Relaxed structures: SnGeSiS6

Hydrostatic pressure was applied to SnGeSiS6. The atoms and the lattice relaxed at each pressure.

SnGeSiS6 (Cc), relaxed in PBE (VASP):
{"group": "Cc", "cell": {"a": 13.039, "b": 13.159, "c": 6.02, "beta": 116.2}, "sites": [["Ge", "4a", 0.2165, 0.4206, 0.3366], ["S", "4a", 0.1091, 0.0915, 0.5973], ["S", "4a", 0.1233, 0.2892, 0.0921], ["S", "4a", 0.1596, 0.4289, 0.636], ["S", "4a", 0.3377, 0.0629, 0.3798], ["S", "4a", 0.3688, 0.21, 0.8805], ["S", "4a", 0.3992, 0.4099, 0.4088], ["Si", "4a", 0.2839, 0.0777, 0.6684], ["Sn", "4a", 0.0018, 0.209, 0.2506]]}

SnGeSiS6 (Cc), relaxed in LDA (CP2K):
{"group": "Cc", "cell": {"a": 12.426, "b": 12.483, "c": 5.721, "beta": 114.85}, "sites": [["Ge", "4a", 0.2075, 0.4187, 0.32], ["S", "4a", 0.112, 0.0802, 0.6132], ["S", "4a", 0.1257, 0.278, 0.0777], ["S", "4a", 0.1423, 0.4258, 0.6205], ["S", "4a", 0.3543, 0.0684, 0.3901], ["S", "4a", 0.3669, 0.2207, 0.8974], ["S", "4a", 0.3959, 0.4218, 0.3957], ["Si", "4a", 0.2933, 0.0792, 0.6835], ["Sn", "4a", 0.002, 0.1967, 0.252]]}

SnGeSiS6 (Cc), at 1 GPa, relaxed in PBE (VASP):
{"group": "Cc", "cell": {"a": 12.866, "b": 12.898, "c": 5.912, "beta": 115.87}, "sites": [["Ge", "4a", 0.2119, 0.4198, 0.3283], ["S", "4a", 0.1116, 0.0864, 0.6045], ["S", "4a", 0.1235, 0.284, 0.0841], ["S", "4a", 0.1516, 0.4268, 0.6283], ["S", "4a", 0.3454, 0.0654, 0.3865], ["S", "4a", 0.3687, 0.2146, 0.889], ["S", "4a", 0.3968, 0.415, 0.4019], ["Si", "4a", 0.2886, 0.0782, 0.6762], ["Sn", "4a", 0.0018, 0.2039, 0.2512]]}

SnGeSiS6 (Cc), at 1 GPa, relaxed in LDA (CP2K):
{"group": "Cc", "cell": {"a": 12.311, "b": 12.301, "c": 5.662, "beta": 114.55}, "sites": [["Ge", "4a", 0.2054, 0.4181, 0.3139], ["S", "4a", 0.1131, 0.0778, 0.6187], ["S", "4a", 0.1259, 0.2749, 0.0719], ["S", "4a", 0.1385, 0.4242, 0.6154], ["S", "4a", 0.358, 0.0702, 0.3944], ["S", "4a", 0.3667, 0.2235, 0.9039], ["S", "4a", 0.3949, 0.424, 0.39], ["Si", "4a", 0.2956, 0.0797, 0.6893], ["Sn", "4a", 0.002, 0.1938, 0.2525]]}

SnGeSiS6 (Cc), at 2 GPa, relaxed in PBE (VASP):
{"group": "Cc", "cell": {"a": 12.719, "b": 12.64, "c": 5.843, "beta": 115.49}, "sites": [["Ge", "4a", 0.2083, 0.4191, 0.3207], ["S", "4a", 0.1135, 0.0821, 0.6106], ["S", "4a", 0.1243, 0.2791, 0.0782], ["S", "4a", 0.1448, 0.4251, 0.6197], ["S", "4a", 0.3516, 0.0675, 0.3934], ["S", "4a", 0.3682, 0.2189, 0.8954], ["S", "4a", 0.395, 0.4194, 0.3965], ["Si", "4a", 0.2924, 0.0787, 0.6835], ["Sn", "4a", 0.002, 0.1993, 0.2518]]}

SnGeSiS6 (Cc), at 2 GPa, relaxed in LDA (CP2K):
{"group": "Cc", "cell": {"a": 12.211, "b": 12.13, "c": 5.618, "beta": 114.19}, "sites": [["Ge", "4a", 0.2037, 0.4176, 0.3091], ["S", "4a", 0.1138, 0.0759, 0.6233], ["S", "4a", 0.1261, 0.2723, 0.0672], ["S", "4a", 0.1355, 0.4227, 0.6115], ["S", "4a", 0.3607, 0.0719, 0.3977], ["S", "4a", 0.3666, 0.2259, 0.9093], ["S", "4a", 0.3942, 0.4257, 0.3851], ["Si", "4a", 0.2973, 0.08, 0.6939], ["Sn", "4a", 0.0019, 0.1913, 0.2529]]}

SnGeSiS6 (Cc), at 3 GPa, relaxed in PBE (VASP):
{"group": "Cc", "cell": {"a": 12.601, "b": 12.426, "c": 5.786, "beta": 115.16}, "sites": [["Ge", "4a", 0.206, 0.4185, 0.3151], ["S", "4a", 0.1147, 0.0791, 0.6158], ["S", "4a", 0.1246, 0.2756, 0.0731], ["S", "4a", 0.1405, 0.4234, 0.6144], ["S", "4a", 0.3557, 0.0695, 0.3981], ["S", "4a", 0.3678, 0.2221, 0.9013], ["S", "4a", 0.3938, 0.4222, 0.3911], ["Si", "4a", 0.2948, 0.0791, 0.6889], ["Sn", "4a", 0.0019, 0.1959, 0.2523]]}

SnGeSiS6 (Cc), at 3 GPa, relaxed in LDA (CP2K):
{"group": "Cc", "cell": {"a": 12.127, "b": 11.969, "c": 5.586, "beta": 113.91}, "sites": [["Ge", "4a", 0.2023, 0.4173, 0.3048], ["S", "4a", 0.1145, 0.0742, 0.6271], ["S", "4a", 0.1263, 0.2699, 0.063], ["S", "4a", 0.133, 0.4212, 0.6076], ["S", "4a", 0.3631, 0.0736, 0.401], ["S", "4a", 0.3664, 0.228, 0.9141], ["S", "4a", 0.3936, 0.4272, 0.3809], ["Si", "4a", 0.2989, 0.0803, 0.6982], ["Sn", "4a", 0.0019, 0.1891, 0.2532]]}
